Relaxed structures: CHN5O3

A uniaxial stress strained CHN5O3 along [001]. Positive strain is tensile. The atoms and the rest of the lattice relaxed, so that the only stress is the imposed one.

CHN5O3 (Cc), relaxed in r2SCAN+rVV10 (our DFT code):
{"group": "Cc", "cell": {"a": 7.875, "b": 8.96, "c": 6.081, "beta": 99.34}, "sites": [["C", "4a", 0.0986, 0.1403, 0.1034], ["H", "4a", 0.1226, 0.3808, 0.385], ["N", "4a", 0.0309, 0.2457, 0.2176], ["N", "4a", 0.2788, 0.1299, 0.0889], ["N", "4a", 0.3437, 0.3989, 0.5551], ["N", "4a", 0.3646, 0.2808, 0.6871], ["N", "4a", 0.4842, 0.4537, 0.4977], ["O", "4a", 0.1912, 0.4591, 0.4849], ["O", "4a", 0.3231, 0.0268, 0.9804], ["O", "4a", 0.3726, 0.2262, 0.1842]]}

CHN5O3 (Cc), -0.8% uniaxial strain along [001], relaxed in HSE06+D3 (VASP):
{"group": "Cc", "cell": {"a": 8.023, "b": 9.173, "c": 6.264, "beta": 100.15}, "sites": [["C", "4a", 0.0974, 0.1415, 0.1016], ["H", "4a", 0.1291, 0.3745, 0.3861], ["N", "4a", 0.0351, 0.2431, 0.2178], ["N", "4a", 0.2735, 0.1291, 0.0866], ["N", "4a", 0.3462, 0.3922, 0.5564], ["N", "4a", 0.3721, 0.2804, 0.6885], ["N", "4a", 0.4811, 0.4464, 0.497], ["O", "4a", 0.1941, 0.448, 0.4896], ["O", "4a", 0.314, 0.0277, 0.9814], ["O", "4a", 0.368, 0.222, 0.1793]]}

CHN5O3 (Cc), -0.8% uniaxial strain along [001], relaxed in rVV10 (our DFT code):
{"group": "Cc", "cell": {"a": 7.965, "b": 9.028, "c": 6.15, "beta": 99.23}, "sites": [["C", "4a", 0.0986, 0.1403, 0.1028], ["H", "4a", 0.1227, 0.3811, 0.3858], ["N", "4a", 0.0317, 0.2461, 0.2173], ["N", "4a", 0.2782, 0.1294, 0.0879], ["N", "4a", 0.3437, 0.3983, 0.5557], ["N", "4a", 0.3655, 0.2795, 0.6882], ["N", "4a", 0.4841, 0.4534, 0.4977], ["O", "4a", 0.1904, 0.4591, 0.4869], ["O", "4a", 0.3227, 0.025, 0.9798], ["O", "4a", 0.3728, 0.2265, 0.1822]]}

CHN5O3 (Cc), -0.8% uniaxial strain along [001], relaxed in r2SCAN+D3(BJ) (our DFT code):
{"group": "Cc", "cell": {"a": 7.931, "b": 9.155, "c": 6.077, "beta": 99.36}, "sites": [["C", "4a", 0.0982, 0.1403, 0.1031], ["H", "4a", 0.1248, 0.3762, 0.3855], ["N", "4a", 0.032, 0.2436, 0.2185], ["N", "4a", 0.2772, 0.1291, 0.089], ["N", "4a", 0.3445, 0.3959, 0.5544], ["N", "4a", 0.3666, 0.281, 0.6878], ["N", "4a", 0.4834, 0.4504, 0.4964], ["O", "4a", 0.1924, 0.4535, 0.4839], ["O", "4a", 0.3209, 0.0279, 0.981], ["O", "4a", 0.3706, 0.223, 0.1846]]}

CHN5O3 (Cc), -0.8% uniaxial strain along [001], relaxed in r2SCAN+rVV10 (our DFT code):
{"group": "Cc", "cell": {"a": 7.874, "b": 9.01, "c": 6.036, "beta": 99.34}, "sites": [["C", "4a", 0.0987, 0.1402, 0.1035], ["H", "4a", 0.1224, 0.3807, 0.3848], ["N", "4a", 0.0307, 0.2456, 0.2176], ["N", "4a", 0.2789, 0.1298, 0.0892], ["N", "4a", 0.3438, 0.3989, 0.555], ["N", "4a", 0.3645, 0.2809, 0.6868], ["N", "4a", 0.4843, 0.4536, 0.4978], ["O", "4a", 0.1913, 0.4588, 0.4844], ["O", "4a", 0.3234, 0.0269, 0.9809], ["O", "4a", 0.3726, 0.2259, 0.1844]]}

CHN5O3 (Cc), -1.6% uniaxial strain along [001], relaxed in HSE06+D3 (VASP):
{"group": "Cc", "cell": {"a": 8.022, "b": 9.238, "c": 6.213, "beta": 100.12}, "sites": [["C", "4a", 0.0974, 0.1415, 0.1017], ["H", "4a", 0.1288, 0.3743, 0.3857], ["N", "4a", 0.035, 0.243, 0.2176], ["N", "4a", 0.2736, 0.1289, 0.0869], ["N", "4a", 0.3463, 0.392, 0.5563], ["N", "4a", 0.3719, 0.2805, 0.6883], ["N", "4a", 0.4812, 0.4462, 0.4971], ["O", "4a", 0.1941, 0.4476, 0.4892], ["O", "4a", 0.3142, 0.0278, 0.982], ["O", "4a", 0.368, 0.2215, 0.1795]]}

CHN5O3 (Cc), -1.6% uniaxial strain along [001], relaxed in rVV10 (our DFT code):
{"group": "Cc", "cell": {"a": 7.967, "b": 9.087, "c": 6.1, "beta": 99.35}, "sites": [["C", "4a", 0.0986, 0.1402, 0.103], ["H", "4a", 0.1223, 0.3813, 0.3854], ["N", "4a", 0.0317, 0.246, 0.217], ["N", "4a", 0.2782, 0.1294, 0.0883], ["N", "4a", 0.3438, 0.3984, 0.5557], ["N", "4a", 0.3655, 0.2796, 0.6877], ["N", "4a", 0.4842, 0.4535, 0.498], ["O", "4a", 0.1906, 0.4591, 0.4865], ["O", "4a", 0.3228, 0.0252, 0.9806], ["O", "4a", 0.3727, 0.2264, 0.1823]]}

CHN5O3 (Cc), -1.6% uniaxial strain along [001], relaxed in r2SCAN+D3(BJ) (our DFT code):
{"group": "Cc", "cell": {"a": 7.93, "b": 9.215, "c": 6.028, "beta": 99.37}, "sites": [["C", "4a", 0.0982, 0.1402, 0.1032], ["H", "4a", 0.1245, 0.376, 0.3852], ["N", "4a", 0.032, 0.2434, 0.2185], ["N", "4a", 0.2772, 0.1289, 0.0894], ["N", "4a", 0.3445, 0.3958, 0.5543], ["N", "4a", 0.3666, 0.2811, 0.6876], ["N", "4a", 0.4834, 0.4502, 0.4964], ["O", "4a", 0.1924, 0.4531, 0.4833], ["O", "4a", 0.3211, 0.0279, 0.9816], ["O", "4a", 0.3707, 0.2226, 0.1848]]}

CHN5O3 (Cc), -1.6% uniaxial strain along [001], relaxed in r2SCAN+rVV10 (our DFT code):
{"group": "Cc", "cell": {"a": 7.871, "b": 9.067, "c": 5.988, "beta": 99.18}, "sites": [["C", "4a", 0.0987, 0.1403, 0.1035], ["H", "4a", 0.1222, 0.3802, 0.3847], ["N", "4a", 0.0305, 0.2454, 0.2176], ["N", "4a", 0.279, 0.1296, 0.0894], ["N", "4a", 0.3437, 0.3985, 0.5548], ["N", "4a", 0.3642, 0.2809, 0.6868], ["N", "4a", 0.4845, 0.4533, 0.4976], ["O", "4a", 0.1913, 0.4582, 0.4839], ["O", "4a", 0.3239, 0.0267, 0.9816], ["O", "4a", 0.3725, 0.2254, 0.1844]]}

CHN5O3 (Cc), -2.4% uniaxial strain along [001], relaxed in HSE06+D3 (VASP) (doubtful: two programs disagree under rVV10):
{"group": "Cc", "cell": {"a": 8.023, "b": 9.302, "c": 6.162, "beta": 100.08}, "sites": [["C", "4a", 0.0974, 0.1414, 0.1017], ["H", "4a", 0.1287, 0.374, 0.3855], ["N", "4a", 0.0349, 0.2427, 0.2176], ["N", "4a", 0.2736, 0.1287, 0.0872], ["N", "4a", 0.3463, 0.3918, 0.5562], ["N", "4a", 0.3719, 0.2806, 0.6882], ["N", "4a", 0.4813, 0.446, 0.497], ["O", "4a", 0.1943, 0.447, 0.4888], ["O", "4a", 0.3144, 0.0279, 0.9823], ["O", "4a", 0.3678, 0.221, 0.1798]]}

CHN5O3 (Cc), -2.4% uniaxial strain along [001], relaxed in rVV10 (our DFT code) (doubtful: two programs disagree under rVV10):
{"group": "Cc", "cell": {"a": 7.966, "b": 9.153, "c": 6.05, "beta": 99.2}, "sites": [["C", "4a", 0.0986, 0.1402, 0.103], ["H", "4a", 0.1223, 0.3806, 0.3854], ["N", "4a", 0.0314, 0.2457, 0.2171], ["N", "4a", 0.2782, 0.1292, 0.0885], ["N", "4a", 0.3438, 0.398, 0.5555], ["N", "4a", 0.3653, 0.2798, 0.6878], ["N", "4a", 0.4843, 0.4531, 0.4978], ["O", "4a", 0.1907, 0.4582, 0.4858], ["O", "4a", 0.3232, 0.0252, 0.9812], ["O", "4a", 0.3725, 0.2259, 0.1822]]}

CHN5O3 (Cc), -2.4% uniaxial strain along [001], relaxed in r2SCAN+D3(BJ) (our DFT code) (doubtful: two programs disagree under rVV10):
{"group": "Cc", "cell": {"a": 7.928, "b": 9.279, "c": 5.979, "beta": 99.25}, "sites": [["C", "4a", 0.0982, 0.1401, 0.1032], ["H", "4a", 0.1244, 0.3753, 0.385], ["N", "4a", 0.0319, 0.243, 0.2187], ["N", "4a", 0.2773, 0.1286, 0.0896], ["N", "4a", 0.3445, 0.3954, 0.5542], ["N", "4a", 0.3664, 0.2812, 0.6878], ["N", "4a", 0.4835, 0.4498, 0.4961], ["O", "4a", 0.1925, 0.4523, 0.4828], ["O", "4a", 0.3213, 0.0279, 0.9818], ["O", "4a", 0.3706, 0.2218, 0.1851]]}

CHN5O3 (Cc), -2.4% uniaxial strain along [001], relaxed in r2SCAN+rVV10 (our DFT code):
{"group": "Cc", "cell": {"a": 7.87, "b": 9.127, "c": 5.939, "beta": 99.15}, "sites": [["C", "4a", 0.0987, 0.1402, 0.1035], ["H", "4a", 0.122, 0.3798, 0.3844], ["N", "4a", 0.0305, 0.2451, 0.2176], ["N", "4a", 0.279, 0.1294, 0.0896], ["N", "4a", 0.3438, 0.3983, 0.5548], ["N", "4a", 0.3642, 0.2809, 0.6868], ["N", "4a", 0.4845, 0.453, 0.4976], ["O", "4a", 0.1914, 0.4576, 0.4836], ["O", "4a", 0.324, 0.0268, 0.9818], ["O", "4a", 0.3725, 0.2248, 0.1846]]}

CHN5O3 (Cc), -2.4% uniaxial strain along [001], other dimensions held, relaxed in HSE06+D3 (VASP):
{"group": "Cc", "cell": {"a": 8.008, "b": 9.11, "c": 6.163, "beta": 99.99}, "sites": [["C", "4a", 0.0974, 0.1416, 0.1015], ["H", "4a", 0.1283, 0.3771, 0.3856], ["N", "4a", 0.0343, 0.2449, 0.2171], ["N", "4a", 0.2739, 0.1292, 0.0864], ["N", "4a", 0.3462, 0.3936, 0.557], ["N", "4a", 0.3712, 0.2797, 0.6883], ["N", "4a", 0.4817, 0.4484, 0.4976], ["O", "4a", 0.1943, 0.4508, 0.4905], ["O", "4a", 0.3151, 0.0264, 0.9814], ["O", "4a", 0.368, 0.2235, 0.1789]]}

CHN5O3 (Cc), -2.4% uniaxial strain along [001], other dimensions held, relaxed in rVV10 (our DFT code):
{"group": "Cc", "cell": {"a": 7.962, "b": 8.971, "c": 6.051, "beta": 99.09}, "sites": [["C", "4a", 0.0985, 0.1403, 0.1027], ["H", "4a", 0.1223, 0.3834, 0.3857], ["N", "4a", 0.0309, 0.2477, 0.2167], ["N", "4a", 0.2782, 0.1295, 0.0877], ["N", "4a", 0.344, 0.3997, 0.5562], ["N", "4a", 0.3649, 0.2789, 0.688], ["N", "4a", 0.4847, 0.4553, 0.4982], ["O", "4a", 0.1911, 0.4617, 0.4875], ["O", "4a", 0.3234, 0.0236, 0.9801], ["O", "4a", 0.3723, 0.2281, 0.1814]]}

CHN5O3 (Cc), -2.4% uniaxial strain along [001], other dimensions held, relaxed in r2SCAN+D3(BJ) (our DFT code):
{"group": "Cc", "cell": {"a": 7.927, "b": 9.094, "c": 5.98, "beta": 99.28}, "sites": [["C", "4a", 0.0982, 0.1403, 0.103], ["H", "4a", 0.1243, 0.3788, 0.3853], ["N", "4a", 0.0313, 0.2452, 0.2179], ["N", "4a", 0.2772, 0.1293, 0.0888], ["N", "4a", 0.3447, 0.3974, 0.555], ["N", "4a", 0.3661, 0.2804, 0.6876], ["N", "4a", 0.484, 0.4524, 0.497], ["O", "4a", 0.193, 0.4564, 0.4847], ["O", "4a", 0.3216, 0.0266, 0.9814], ["O", "4a", 0.3702, 0.2248, 0.1836]]}

CHN5O3 (Cc), -2.4% uniaxial strain along [001], other dimensions held, relaxed in r2SCAN+rVV10 (our DFT code):
{"group": "Cc", "cell": {"a": 7.872, "b": 8.954, "c": 5.94, "beta": 99.17}, "sites": [["C", "4a", 0.0986, 0.1403, 0.1034], ["H", "4a", 0.1221, 0.3828, 0.3846], ["N", "4a", 0.03, 0.2471, 0.2171], ["N", "4a", 0.2788, 0.13, 0.0889], ["N", "4a", 0.344, 0.4002, 0.5555], ["N", "4a", 0.3639, 0.2803, 0.6868], ["N", "4a", 0.485, 0.4554, 0.4983], ["O", "4a", 0.192, 0.4613, 0.4851], ["O", "4a", 0.3241, 0.0255, 0.9812], ["O", "4a", 0.372, 0.2275, 0.1835]]}
